Trigonal TiNbCo4 from first principles

The starting structure is that of TiCo2 (Fd-3m), with 1/2 of the Ti replaced by Nb in one ordered arrangement.

Method
We optimised the atoms and lattice with plane-wave r2SCAN in VASP, keeping the symmetry. We then ran LDA (GPAW) on the result. For comparison we relaxed it with PBEsol (VASP) and the machine-learned potential PET-OMat-S.

Computing times, on virtual CPUs of a shared Intel Xeon server
Method | k-points | One run
r2SCAN (VASP) | 8×8×8 | not given
r2SCAN (GPAW) | 8×8×8 | 18 min on 8 CPUs
PBEsol (VASP) | 8×8×8 | not given
LDA (GPAW) | 8×8×8 | 13 min on 4 CPUs
PET-OMat-S | n/a | under 1 s on 1 CPU
One run is the wall time to compute the 12-atom cell from scratch, at fixed geometry with those k-points, plus any analysis of its bands, orbitals and charges, which differs between methods.

The properties listed below are for a state with no moment on Co. The density of states is a broadened average over interpolated bands, and can be 20% or more from the value at the Fermi level itself. The k-mesh alone can make changes of about 3% in the density of states, so its trend here is hardly resolved.

Structure
{"space_group": "R-3m (No. 166, hexagonal axes)", "abc_angstrom": [4.686, 4.686, 22.953], "angles": [90, 90, 120], "sites": [["Ti", "6c", 0, 0, 0.1825], ["Co", "18h", 0.1682, 0.3364, 0.0834], ["Co", "3b", 0, 0, 0.5], ["Co", "3a", 0, 0, 0], ["Nb", "6c", 0, 0, 0.308]]}

Stability
At 0 K, PET-OMat-S finds no imaginary vibration in a supercell of 48 atoms.

Properties
Method | Formation energy (eV/atom) | Volume per atom (Å³) | Bulk modulus (GPa) | Density of states within 0.4 eV of E_F (states/eV per atom)
r2SCAN | −0.081 | 12.13 | n/a | 1.33
PBEsol | −0.278 | 11.94 | n/a | 1.41
PET-OMat-S | −0.234 | 12.45 | 194 | n/a
LDA | n/a | n/a | n/a | 1.44

It has no band gap in r2SCAN, and the states at the Fermi level are mainly Co d.